Computed properties of In4GaBAs6 (Pm)

In4GaBAs6 was built from In5BAs6 (Pm; itself made from InAs by substitution) by replacing 20% of the In by Ga in an ordered pattern.

Method
VASP relaxed the cell in r2SCAN, with PBE PAW potentials (B, Ga_d, As, In_d), a 520 eV cutoff, Gaussian smearing of 0.02 eV. That geometry also served for the hybrid HSE06 (VASP). A copy was also relaxed with PBEsol (VASP) and LDA (GPAW).

Computing times, on virtual CPUs of a shared Intel Xeon server
Method | k-points | One run
r2SCAN (VASP) | 3×6×3 | not given
PBEsol (VASP) | 3×6×3 | not given
LDA (GPAW) | 3×6×3 | 2.7 min on 2 CPUs
PBEsol0 (VASP) | 2×3×1 | not given
HSE06 (VASP) | 2×3×1 | not given
One run is the wall time to compute the 12-atom cell from scratch, at fixed geometry with those k-points, plus any analysis of its bands, orbitals and charges, which differs between methods.

Optical values are for the mean permittivity over polarisations, from direct transitions, broadened by 0.1 eV or more, and lack excitons, local fields and phonons. They have a k-mesh of their own (4×8×4), which can leave them a few per cent off. In tests on known crystals, the index and extinction at 193 nm were typically 0.1 off, and at times 0.6.

Properties
Property | r2SCAN | HSE06 | PBEsol | LDA
Band gap (eV) | 0.00 | 0.32 | 0.00 | 0.00
Formation energy (eV/atom) | −0.200 | n/a | −0.043 | −0.056
Volume per atom (Å³) | 24.77 | n/a | 24.50 | 23.72
Reflectance at 589 nm (%) | 37.2 | n/a | 39.9 | n/a
Refractive index at 589 nm | 3.86 | n/a | 3.97 | n/a
Extinction coefficient at 193 nm | 2.53 | n/a | 2.42 | n/a

It has no band gap in r2SCAN. The tight-binding model GFN1-xTB has no result, as it failed a test of convergence.

Structure
The crystal is monoclinic (Pm). Its primitive cell in POSCAR format:
In4GaBAs6
1.0
0 7.1726 -0.0239
4.1056 0 0
0 0.1266 -10.0943
B As Ga In
1 6 1 4
Direct
0.1543 0.5 0.58
0.9974 0 0.0037
0.5181 0.5 0.9841
0.2921 0 0.6411
0.1611 0.5 0.372
0.8794 0.5 0.668
0.6596 0 0.3359
0.8512 0.5 0.9152
0.3311 0 0.898
0.0015 0 0.2633
0.6661 0 0.5922
0.488 0.5 0.2466

In has 4 As at 2.55 to 2.72 Å; Ga has 4 As at 2.48 to 2.50 Å; B has 4 As at 2.10 to 2.36 Å.